Relaxed structures: TaTi2VSi4

Biaxial strain was applied to TaTi2VSi4 in the (001) plane. Positive strain is tensile. Indices refer to the conventional cell of the ordered crystal (Pmmm). The atoms and the rest of the lattice relaxed, so that the only stress is the imposed one.

TaTi2VSi4 (Pmmm), -1.2% biaxial strain in the (001) plane, relaxed in PBE (Quantum ESPRESSO):
{"group": "Pmmm", "cell": {"a": 3.483, "b": 4.374, "c": 7.563}, "sites": [["Si", "2q", 0, 0, 0.2433], ["Si", "2t", 0.5, 0.5, 0.242], ["Ta", "1g", 0, 0.5, 0.5], ["Ti", "1d", 0.5, 0, 0.5], ["Ti", "1e", 0, 0.5, 0], ["V", "1b", 0.5, 0, 0]]}

TaTi2VSi4 (Pmmm), -2.4% biaxial strain in the (001) plane, relaxed in PBE (Quantum ESPRESSO):
{"group": "Pmmm", "cell": {"a": 3.441, "b": 4.321, "c": 7.663}, "sites": [["Si", "2q", 0, 0, 0.2431], ["Si", "2t", 0.5, 0.5, 0.2422], ["Ta", "1g", 0, 0.5, 0.5], ["Ti", "1d", 0.5, 0, 0.5], ["Ti", "1e", 0, 0.5, 0], ["V", "1b", 0.5, 0, 0]]}

TaTi2VSi4 (Pmmm), -3.6% biaxial strain in the (001) plane, relaxed in PBE (Quantum ESPRESSO):
{"group": "Pmmm", "cell": {"a": 3.399, "b": 4.268, "c": 7.768}, "sites": [["Si", "2q", 0, 0, 0.2429], ["Si", "2t", 0.5, 0.5, 0.2424], ["Ta", "1g", 0, 0.5, 0.5], ["Ti", "1d", 0.5, 0, 0.5], ["Ti", "1e", 0, 0.5, 0], ["V", "1b", 0.5, 0, 0]]}

TaTi2VSi4 (Pmmm), -3.6% biaxial strain in the (001) plane, other dimensions held, relaxed in PBE (Quantum ESPRESSO):
{"group": "Pmmm", "cell": {"a": 3.399, "b": 4.268, "c": 7.472}, "sites": [["Si", "2q", 0, 0, 0.243], ["Si", "2t", 0.5, 0.5, 0.2412], ["Ta", "1g", 0, 0.5, 0.5], ["Ti", "1d", 0.5, 0, 0.5], ["Ti", "1e", 0, 0.5, 0], ["V", "1b", 0.5, 0, 0]]}
